Relaxed structures: Mo2Se3Te

Sheets with different numbers of (001) layers were taken from layered Mo2Se3Te, stacked as in the bulk. Indices refer to the conventional cell of the ordered crystal (Pmc21). On the hexagonal axes of the simpler crystal in which Se and Te aren't told apart, (001) is of the type {0001}. Each sheet stands free in vacuum, and its atoms and in-plane lattice relaxed.

A sheet of Mo2Se3Te (Pmc21), 1 layer, relaxed in PBE+D3(BJ) (VASP):
6
Lattice="3.3374 0 0 0 5.7671 0 0 0 16.5542" pbc="T T F"
Se 1.669 0.951 6.534
Se 0 3.845 6.495
Mo 0 1.938 8.164
Mo 1.669 4.778 8.17
Se 0 3.84 9.83
Te 1.669 0.953 10.06

A sheet of Mo2Se3Te (Pmc21), 2 layers, relaxed in PBE+D3(BJ) (VASP):
12
Lattice="3.3348 0 0 0 5.7629 0 0 0 23.0869" pbc="T T F"
Se 1.667 0.946 6.523
Se 0 3.842 6.484
Mo 0 1.938 8.152
Mo 1.667 4.769 8.16
Se 0 3.835 9.828
Te 1.667 0.951 10.04
Se 0 1.93 13.042
Se 1.667 4.807 13.075
Mo 1.667 0.988 14.71
Mo 0 3.83 14.713
Se 0 1.926 16.372
Te 1.667 4.815 16.606
